Crystal record: Ba5Sb4O15 (P-3m1)

Ba5Sb4O15 was built from Ba5Nb4O15 (P-3m1) by replacing Nb by Sb.

Method
Structure relaxed by r2SCAN in our DFT code. Also run on that structure: the hybrid HSE06 (VASP). Relaxed separately: PBEsol (our DFT code).

Computing times, on virtual CPUs of a shared AMD EPYC server
Method | k-points | One run
r2SCAN (our DFT code) | 5×5×2 | 65 s on 1 CPU
PBEsol (our DFT code) | 5×5×2 | 40 s on 1 CPU
HLE17 (VASP) | 5×5×2 | not given
r2SCAN+D3(BJ) (our DFT code) | 5×5×2 | 31 s on 1 CPU
N12-SX (VASP) | 3×3×1 | not given
HSE06 (VASP) | 3×3×1 | not given
One run is the wall time to compute the 24-atom cell from scratch, at fixed geometry with those k-points, plus any analysis of its bands, orbitals and charges, which differs between methods.

Spin-orbit coupling is left out of the properties listed below, though the crystal holds Sb.

Structure
The crystal is trigonal (P-3m1). Its primitive cell in extended XYZ format, in Å:
24
Lattice="5.8074 0 0 -2.9037 5.0294 0 0 0 11.8416" pbc="T T T"
O 2.904 0 0
O -1.452 2.515 0
O 1.452 2.515 0
O -1.447 4.188 4.549
O 4.35 0.841 7.293
O 0 1.683 4.549
O 2.904 3.347 7.293
O 1.447 4.188 4.549
O 1.457 0.841 7.293
O -1.45 4.19 9.589
O 4.354 0.839 2.252
O 0 1.679 9.589
O 2.904 3.351 2.252
O 1.45 4.19 9.589
O 1.454 0.839 2.252
Sb 0 0 3.691
Sb 0 0 8.15
Sb 0 3.353 10.635
Sb 2.904 1.676 1.206
Ba 0 0 0
Ba 0 3.353 2.539
Ba 2.904 1.676 9.302
Ba 0 3.353 6.705
Ba 2.904 1.676 5.136

Sb has 6 O at 1.89 to 2.21 Å.

Properties
Band gap (eV): r2SCAN gives 0.27, HSE06 gives 0.94, PBEsol gives 0.00
Formation energy (eV/atom): r2SCAN gives −2.279, PBEsol gives −2.140
Volume per atom (Å³): r2SCAN gives 14.41, PBEsol gives 14.25
Bulk modulus (GPa): PBEsol gives 112
Shear modulus (GPa): PBEsol gives 57
Debye temperature from elasticity (K): PBEsol gives 395

The r2SCAN gap is so narrow that the bands may be crossed or inverted.

Stability
At 0 K, r2SCAN finds no imaginary vibration at the zone centre.